Relaxed structures: AlB2As3

Biaxial strain was applied to AlB2As3 in the (0001) plane. Positive strain is tensile. Indices refer to the conventional cell of the ordered crystal (P3m1). The atoms and the rest of the lattice relaxed, so that the only stress is the imposed one.

AlB2As3 (P3m1), unstable to distortion according to a learned potential, relaxed in r2SCAN+rVV10 (our DFT code):
{"group": "P3m1", "cell": {"a": 3.374, "c": 20.931}, "sites": [["Al", "1a", 0, 0, 0.9255], ["Al", "1b", "1/3", "2/3", 0.7667], ["As", "1b", "1/3", "2/3", 0.0035], ["As", "1b", "1/3", "2/3", 0.3559], ["As", "1b", "1/3", "2/3", 0.6471], ["As", "1c", "2/3", "1/3", 0.1768], ["As", "1c", "2/3", "1/3", 0.5156], ["As", "1c", "2/3", "1/3", 0.8424], ["B", "1a", 0, 0, 0.3567], ["B", "1a", 0, 0, 0.688], ["B", "1b", "1/3", "2/3", 0.1776], ["B", "1b", "1/3", "2/3", 0.544]]}

AlB2As3 (P3m1), unstable to distortion according to a learned potential, relaxed in LDA (CP2K):
{"group": "P3m1", "cell": {"a": 3.336, "c": 20.415}, "sites": [["Al", "1a", 0, 0, 0.9317], ["Al", "1b", "1/3", "2/3", 0.7644], ["As", "1b", "1/3", "2/3", 0.0112], ["As", "1b", "1/3", "2/3", 0.3545], ["As", "1b", "1/3", "2/3", 0.6425], ["As", "1c", "2/3", "1/3", 0.1784], ["As", "1c", "2/3", "1/3", 0.5096], ["As", "1c", "2/3", "1/3", 0.8451], ["B", "1a", 0, 0, 0.3571], ["B", "1a", 0, 0, 0.6849], ["B", "1b", "1/3", "2/3", 0.1811], ["B", "1b", "1/3", "2/3", 0.5393]]}

AlB2As3 (P3m1), -0.8% biaxial strain in the (0001) plane, relaxed in rVV10 (our DFT code):
{"group": "P3m1", "cell": {"a": 3.382, "c": 21.337}, "sites": [["Al", "1a", 0, 0, 0.9305], ["Al", "1b", "1/3", "2/3", 0.7634], ["As", "1b", "1/3", "2/3", 0.008], ["As", "1b", "1/3", "2/3", 0.354], ["As", "1b", "1/3", "2/3", 0.6451], ["As", "1c", "2/3", "1/3", 0.1771], ["As", "1c", "2/3", "1/3", 0.5137], ["As", "1c", "2/3", "1/3", 0.8437], ["B", "1a", 0, 0, 0.3552], ["B", "1a", 0, 0, 0.6871], ["B", "1b", "1/3", "2/3", 0.1793], ["B", "1b", "1/3", "2/3", 0.5428]]}

AlB2As3 (P3m1), -0.8% biaxial strain in the (0001) plane, relaxed in r2SCAN+rVV10 (our DFT code):
{"group": "P3m1", "cell": {"a": 3.347, "c": 21.003}, "sites": [["Al", "1a", 0, 0, 0.9267], ["Al", "1b", "1/3", "2/3", 0.765], ["As", "1b", "1/3", "2/3", 0.0044], ["As", "1b", "1/3", "2/3", 0.356], ["As", "1b", "1/3", "2/3", 0.6462], ["As", "1c", "2/3", "1/3", 0.1772], ["As", "1c", "2/3", "1/3", 0.5152], ["As", "1c", "2/3", "1/3", 0.8423], ["B", "1a", 0, 0, 0.3568], ["B", "1a", 0, 0, 0.6875], ["B", "1b", "1/3", "2/3", 0.1787], ["B", "1b", "1/3", "2/3", 0.544]]}

AlB2As3 (P3m1), -0.8% biaxial strain in the (0001) plane, relaxed in LDA (CP2K):
{"group": "P3m1", "cell": {"a": 3.31, "c": 20.463}, "sites": [["Al", "1a", 0, 0, 0.9323], ["Al", "1b", "1/3", "2/3", 0.7631], ["As", "1b", "1/3", "2/3", 0.0119], ["As", "1b", "1/3", "2/3", 0.3546], ["As", "1b", "1/3", "2/3", 0.6419], ["As", "1c", "2/3", "1/3", 0.1792], ["As", "1c", "2/3", "1/3", 0.5091], ["As", "1c", "2/3", "1/3", 0.845], ["B", "1a", 0, 0, 0.3569], ["B", "1a", 0, 0, 0.6847], ["B", "1b", "1/3", "2/3", 0.1819], ["B", "1b", "1/3", "2/3", 0.5394]]}

AlB2As3 (P3m1), +0.8% biaxial strain in the (0001) plane, relaxed in rVV10 (our DFT code):
{"group": "P3m1", "cell": {"a": 3.437, "c": 21.236}, "sites": [["Al", "1a", 0, 0, 0.9298], ["Al", "1b", "1/3", "2/3", 0.7657], ["As", "1b", "1/3", "2/3", 0.0069], ["As", "1b", "1/3", "2/3", 0.3539], ["As", "1b", "1/3", "2/3", 0.6462], ["As", "1c", "2/3", "1/3", 0.1765], ["As", "1c", "2/3", "1/3", 0.5142], ["As", "1c", "2/3", "1/3", 0.8439], ["B", "1a", 0, 0, 0.3553], ["B", "1a", 0, 0, 0.6875], ["B", "1b", "1/3", "2/3", 0.1775], ["B", "1b", "1/3", "2/3", 0.5426]]}

AlB2As3 (P3m1), +0.8% biaxial strain in the (0001) plane, relaxed in r2SCAN+rVV10 (our DFT code):
{"group": "P3m1", "cell": {"a": 3.401, "c": 20.903}, "sites": [["Al", "1a", 0, 0, 0.9251], ["Al", "1b", "1/3", "2/3", 0.7676], ["As", "1b", "1/3", "2/3", 0.0029], ["As", "1b", "1/3", "2/3", 0.3558], ["As", "1b", "1/3", "2/3", 0.6477], ["As", "1c", "2/3", "1/3", 0.1762], ["As", "1c", "2/3", "1/3", 0.5161], ["As", "1c", "2/3", "1/3", 0.8425], ["B", "1a", 0, 0, 0.3564], ["B", "1a", 0, 0, 0.6882], ["B", "1b", "1/3", "2/3", 0.1773], ["B", "1b", "1/3", "2/3", 0.544]]}

AlB2As3 (P3m1), +0.8% biaxial strain in the (0001) plane, relaxed in LDA (CP2K):
{"group": "P3m1", "cell": {"a": 3.363, "c": 20.324}, "sites": [["Al", "1a", 0, 0, 0.9316], ["Al", "1b", "1/3", "2/3", 0.7657], ["As", "1b", "1/3", "2/3", 0.0111], ["As", "1b", "1/3", "2/3", 0.3536], ["As", "1b", "1/3", "2/3", 0.6429], ["As", "1c", "2/3", "1/3", 0.1787], ["As", "1c", "2/3", "1/3", 0.5095], ["As", "1c", "2/3", "1/3", 0.8454], ["B", "1a", 0, 0, 0.3563], ["B", "1a", 0, 0, 0.685], ["B", "1b", "1/3", "2/3", 0.1814], ["B", "1b", "1/3", "2/3", 0.5388]]}

AlB2As3 (P3m1), +1.6% biaxial strain in the (0001) plane, relaxed in rVV10 (our DFT code):
{"group": "P3m1", "cell": {"a": 3.464, "c": 21.178}, "sites": [["Al", "1a", 0, 0, 0.9292], ["Al", "1b", "1/3", "2/3", 0.7669], ["As", "1b", "1/3", "2/3", 0.0063], ["As", "1b", "1/3", "2/3", 0.3538], ["As", "1b", "1/3", "2/3", 0.6467], ["As", "1c", "2/3", "1/3", 0.176], ["As", "1c", "2/3", "1/3", 0.5144], ["As", "1c", "2/3", "1/3", 0.8439], ["B", "1a", 0, 0, 0.3552], ["B", "1a", 0, 0, 0.6876], ["B", "1b", "1/3", "2/3", 0.1776], ["B", "1b", "1/3", "2/3", 0.5424]]}

AlB2As3 (P3m1), +1.6% biaxial strain in the (0001) plane, relaxed in r2SCAN+rVV10 (our DFT code):
{"group": "P3m1", "cell": {"a": 3.428, "c": 20.875}, "sites": [["Al", "1a", 0, 0, 0.9252], ["Al", "1b", "1/3", "2/3", 0.7685], ["As", "1b", "1/3", "2/3", 0.0026], ["As", "1b", "1/3", "2/3", 0.3556], ["As", "1b", "1/3", "2/3", 0.6482], ["As", "1c", "2/3", "1/3", 0.1757], ["As", "1c", "2/3", "1/3", 0.5164], ["As", "1c", "2/3", "1/3", 0.8426], ["B", "1a", 0, 0, 0.3564], ["B", "1a", 0, 0, 0.6885], ["B", "1b", "1/3", "2/3", 0.1762], ["B", "1b", "1/3", "2/3", 0.544]]}

AlB2As3 (P3m1), +1.6% biaxial strain in the (0001) plane, relaxed in LDA (CP2K):
{"group": "P3m1", "cell": {"a": 3.39, "c": 20.273}, "sites": [["Al", "1a", 0, 0, 0.9308], ["Al", "1b", "1/3", "2/3", 0.7672], ["As", "1b", "1/3", "2/3", 0.0104], ["As", "1b", "1/3", "2/3", 0.3538], ["As", "1b", "1/3", "2/3", 0.6438], ["As", "1c", "2/3", "1/3", 0.1777], ["As", "1c", "2/3", "1/3", 0.5101], ["As", "1c", "2/3", "1/3", 0.8457], ["B", "1a", 0, 0, 0.3565], ["B", "1a", 0, 0, 0.6854], ["B", "1b", "1/3", "2/3", 0.1796], ["B", "1b", "1/3", "2/3", 0.539]]}

AlB2As3 (P3m1), +1.6% biaxial strain in the (0001) plane, other dimensions held, relaxed in rVV10 (our DFT code):
{"group": "P3m1", "cell": {"a": 3.464, "c": 21.278}, "sites": [["Al", "1a", 0, 0, 0.9287], ["Al", "1b", "1/3", "2/3", 0.7667], ["As", "1b", "1/3", "2/3", 0.0054], ["As", "1b", "1/3", "2/3", 0.3544], ["As", "1b", "1/3", "2/3", 0.6472], ["As", "1c", "2/3", "1/3", 0.176], ["As", "1c", "2/3", "1/3", 0.5152], ["As", "1c", "2/3", "1/3", 0.8436], ["B", "1a", 0, 0, 0.3556], ["B", "1a", 0, 0, 0.6879], ["B", "1b", "1/3", "2/3", 0.1762], ["B", "1b", "1/3", "2/3", 0.5431]]}

AlB2As3 (P3m1), +1.6% biaxial strain in the (0001) plane, other dimensions held, relaxed in r2SCAN+rVV10 (our DFT code):
{"group": "P3m1", "cell": {"a": 3.428, "c": 20.939}, "sites": [["Al", "1a", 0, 0, 0.9246], ["Al", "1b", "1/3", "2/3", 0.7683], ["As", "1b", "1/3", "2/3", 0.0018], ["As", "1b", "1/3", "2/3", 0.3561], ["As", "1b", "1/3", "2/3", 0.6483], ["As", "1c", "2/3", "1/3", 0.1757], ["As", "1c", "2/3", "1/3", 0.5169], ["As", "1c", "2/3", "1/3", 0.8422], ["B", "1a", 0, 0, 0.3569], ["B", "1a", 0, 0, 0.6884], ["B", "1b", "1/3", "2/3", 0.1763], ["B", "1b", "1/3", "2/3", 0.5444]]}

AlB2As3 (P3m1), +1.6% biaxial strain in the (0001) plane, other dimensions held, relaxed in LDA (CP2K):
{"group": "P3m1", "cell": {"a": 3.39, "c": 20.387}, "sites": [["Al", "1a", 0, 0, 0.93], ["Al", "1b", "1/3", "2/3", 0.7671], ["As", "1b", "1/3", "2/3", 0.0092], ["As", "1b", "1/3", "2/3", 0.355], ["As", "1b", "1/3", "2/3", 0.6444], ["As", "1c", "2/3", "1/3", 0.1773], ["As", "1c", "2/3", "1/3", 0.5113], ["As", "1c", "2/3", "1/3", 0.8453], ["B", "1a", 0, 0, 0.3569], ["B", "1a", 0, 0, 0.6858], ["B", "1b", "1/3", "2/3", 0.1777], ["B", "1b", "1/3", "2/3", 0.54]]}
